Relaxed structures: Sn3TeSe8

In a sheet of Sn3TeSe8, one Se atom in 24 (next to 3 Sn) was replaced by P, I or Bi. All runs used one cell of 36 atoms, in which the atoms and the in-plane lattice relaxed.

Bi substituting for Se (next to 3 Sn) in a sheet of Sn3TeSe8, 1 in 24, relaxed in HSE06 (our DFT code):
36
Lattice="0 13.3769 0 -11.5848 -6.6885 0 0 0 16.304" pbc="T T F"
Bi -5.792 7.803 6.285
Se -9.736 -5.59 6.567
Se -7.75 -2.151 6.567
Se -3.835 -2.151 6.567
Se -5.792 1.016 6.57
Se -9.654 1.115 6.603
Se -1.931 1.115 6.603
Se -7.778 4.396 6.567
Se -3.807 4.396 6.567
Se -11.499 4.508 6.57
Se -0.086 4.508 6.57
Se -1.849 7.787 6.567
Sn -11.563 0 8.15
Sn -7.735 0.019 8.15
Sn -3.85 0.019 8.15
Sn -0.022 0 8.15
Sn -9.665 3.325 8.15
Sn -1.92 3.325 8.15
Te -9.638 -3.353 8.164
Sn -5.792 -3.345 8.176
Te -5.792 3.363 8.164
Sn -7.722 6.689 8.176
Sn -3.863 6.689 8.176
Te -1.947 10.024 8.164
Se -5.792 -1.147 9.676
Se -9.626 5.59 9.676
Se -1.959 5.59 9.676
Se -7.757 -4.44 9.8
Se -9.653 -1.041 9.753
Se -1.932 -1.041 9.753
Se -11.521 2.192 9.753
Se -7.788 2.194 9.753
Se -3.797 2.194 9.753
Se -0.063 2.192 9.753
Se -5.792 5.535 9.8
Se -3.828 8.937 9.8

Bi substituting for Se (next to 3 Sn) in a sheet of Sn3TeSe8, 1 in 24, relaxed in LDA (CP2K):
36
Lattice="0 13.205 0 -11.4359 -6.6025 0 0 0 16.304" pbc="T T F"
Bi -5.718 7.703 6.274
Se -7.604 -2.118 6.549
Se -3.831 -2.118 6.549
Se -7.705 4.377 6.549
Se -3.731 4.377 6.549
Se -9.592 7.645 6.549
Se -1.844 7.645 6.549
Se -5.718 1.007 6.556
Se -9.53 1.1 6.597
Se -1.906 1.1 6.597
Se -11.355 4.448 6.556
Se -0.081 4.448 6.556
Te -9.519 -3.308 8.155
Sn -11.419 -0.001 8.155
Sn -7.631 0.015 8.155
Sn -3.805 0.015 8.155
Sn -0.017 -0.001 8.155
Sn -9.539 3.287 8.155
Te -5.718 3.314 8.155
Sn -1.896 3.287 8.155
Sn -7.619 6.606 8.176
Sn -3.817 6.606 8.176
Sn -5.718 9.898 8.176
Te -1.917 9.897 8.155
Se -5.718 -1.122 9.699
Se -9.511 5.513 9.699
Se -1.925 5.513 9.699
Se -9.527 -1.023 9.767
Se -1.909 -1.023 9.767
Se -11.37 2.16 9.767
Se -7.692 2.164 9.767
Se -3.743 2.164 9.767
Se -0.066 2.16 9.767
Se -5.718 5.512 9.809
Se -7.615 8.798 9.809
Se -3.82 8.798 9.809
